Relaxed structures: Zr2Si3C3Sn2

Hydrostatic pressure was applied to Zr2Si3C3Sn2. The atoms and the lattice relaxed at each pressure.

Zr2Si3C3Sn2 (P3m1), unstable to distortion according to a learned potential, relaxed in r2SCAN (VASP):
{"group": "P3m1", "cell": {"a": 3.203, "c": 18.622}, "sites": [["C", "1b", "1/3", "2/3", 0.1641], ["C", "1b", "1/3", "2/3", 0.7651], ["C", "1c", "2/3", "1/3", 0.2961], ["Si", "1a", 0, 0, 0.7977], ["Si", "1b", "1/3", "2/3", 0.0646], ["Si", "1c", "2/3", "1/3", 0.1987], ["Sn", "1a", 0, 0, 0.3523], ["Sn", "1b", "1/3", "2/3", 0.6453], ["Zr", "1a", 0, 0, 0.5142], ["Zr", "1a", 0, 0, 0.9519]]}

Zr2Si3C3Sn2 (P3m1), unstable to distortion according to a learned potential, relaxed in PBEsol (GPAW):
{"group": "P3m1", "cell": {"a": 3.173, "c": 18.574}, "sites": [["C", "1b", "1/3", "2/3", 0.1636], ["C", "1b", "1/3", "2/3", 0.7649], ["C", "1c", "2/3", "1/3", 0.2965], ["Si", "1a", 0, 0, 0.7978], ["Si", "1b", "1/3", "2/3", 0.0634], ["Si", "1c", "2/3", "1/3", 0.1982], ["Sn", "1a", 0, 0, 0.3547], ["Sn", "1b", "1/3", "2/3", 0.6453], ["Zr", "1a", 0, 0, 0.5144], ["Zr", "1a", 0, 0, 0.9512]]}

Zr2Si3C3Sn2 (P3m1), at 2 GPa, relaxed in r2SCAN (VASP):
{"group": "P3m1", "cell": {"a": 3.183, "c": 18.545}, "sites": [["C", "1b", "1/3", "2/3", 0.1639], ["C", "1b", "1/3", "2/3", 0.7651], ["C", "1c", "2/3", "1/3", 0.2961], ["Si", "1a", 0, 0, 0.7978], ["Si", "1b", "1/3", "2/3", 0.0643], ["Si", "1c", "2/3", "1/3", 0.1985], ["Sn", "1a", 0, 0, 0.3531], ["Sn", "1b", "1/3", "2/3", 0.6454], ["Zr", "1a", 0, 0, 0.5142], ["Zr", "1a", 0, 0, 0.9515]]}

Zr2Si3C3Sn2 (P3m1), at 2 GPa, relaxed in PBEsol (GPAW):
{"group": "P3m1", "cell": {"a": 3.154, "c": 18.497}, "sites": [["C", "1b", "1/3", "2/3", 0.1634], ["C", "1b", "1/3", "2/3", 0.7648], ["C", "1c", "2/3", "1/3", 0.2966], ["Si", "1a", 0, 0, 0.7979], ["Si", "1b", "1/3", "2/3", 0.063], ["Si", "1c", "2/3", "1/3", 0.198], ["Sn", "1a", 0, 0, 0.3555], ["Sn", "1b", "1/3", "2/3", 0.6454], ["Zr", "1a", 0, 0, 0.5145], ["Zr", "1a", 0, 0, 0.9508]]}

Zr2Si3C3Sn2 (P3m1), at 4 GPa, relaxed in r2SCAN (VASP):
{"group": "P3m1", "cell": {"a": 3.164, "c": 18.475}, "sites": [["C", "1b", "1/3", "2/3", 0.1637], ["C", "1b", "1/3", "2/3", 0.7652], ["C", "1c", "2/3", "1/3", 0.2961], ["Si", "1a", 0, 0, 0.7979], ["Si", "1b", "1/3", "2/3", 0.064], ["Si", "1c", "2/3", "1/3", 0.1983], ["Sn", "1a", 0, 0, 0.3539], ["Sn", "1b", "1/3", "2/3", 0.6454], ["Zr", "1a", 0, 0, 0.5143], ["Zr", "1a", 0, 0, 0.9512]]}

Zr2Si3C3Sn2 (P3m1), at 4 GPa, relaxed in PBEsol (GPAW):
{"group": "P3m1", "cell": {"a": 3.136, "c": 18.428}, "sites": [["C", "1b", "1/3", "2/3", 0.1632], ["C", "1b", "1/3", "2/3", 0.7648], ["C", "1c", "2/3", "1/3", 0.2966], ["Si", "1a", 0, 0, 0.798], ["Si", "1b", "1/3", "2/3", 0.0627], ["Si", "1c", "2/3", "1/3", 0.1979], ["Sn", "1a", 0, 0, 0.3562], ["Sn", "1b", "1/3", "2/3", 0.6454], ["Zr", "1a", 0, 0, 0.5146], ["Zr", "1a", 0, 0, 0.9504]]}

Zr2Si3C3Sn2 (P3m1), at 6 GPa, relaxed in r2SCAN (VASP):
{"group": "P3m1", "cell": {"a": 3.146, "c": 18.411}, "sites": [["C", "1b", "1/3", "2/3", 0.1636], ["C", "1b", "1/3", "2/3", 0.7652], ["C", "1c", "2/3", "1/3", 0.2961], ["Si", "1a", 0, 0, 0.7981], ["Si", "1b", "1/3", "2/3", 0.0637], ["Si", "1c", "2/3", "1/3", 0.1982], ["Sn", "1a", 0, 0, 0.3546], ["Sn", "1b", "1/3", "2/3", 0.6455], ["Zr", "1a", 0, 0, 0.5143], ["Zr", "1a", 0, 0, 0.9509]]}

Zr2Si3C3Sn2 (P3m1), at 6 GPa, relaxed in PBEsol (GPAW):
{"group": "P3m1", "cell": {"a": 3.12, "c": 18.363}, "sites": [["C", "1b", "1/3", "2/3", 0.163], ["C", "1b", "1/3", "2/3", 0.7647], ["C", "1c", "2/3", "1/3", 0.2966], ["Si", "1a", 0, 0, 0.7982], ["Si", "1b", "1/3", "2/3", 0.0625], ["Si", "1c", "2/3", "1/3", 0.1978], ["Sn", "1a", 0, 0, 0.3569], ["Sn", "1b", "1/3", "2/3", 0.6455], ["Zr", "1a", 0, 0, 0.5147], ["Zr", "1a", 0, 0, 0.9501]]}
